Relaxed structures: SnGe3Te4

In SnGe3Te4, every Te atom was replaced by S or Se. Each began in the structure of SnGe3Te4, and the atoms and the lattice relaxed within its symmetry.

SnGe3S4 (Cmmm), unstable to distortion according to a learned potential, relaxed in PBE (GPAW):
{"group": "Cmmm", "cell": {"a": 7.845, "b": 11.062, "c": 3.905}, "sites": [["Ge", "2a", 0, 0, 0], ["Ge", "4f", 0.25, 0.25, 0.5], ["S", "4h", 0.2375, 0, 0.5], ["S", "4i", 0, 0.2438, 0], ["Sn", "2b", 0, 0.5, 0]]}
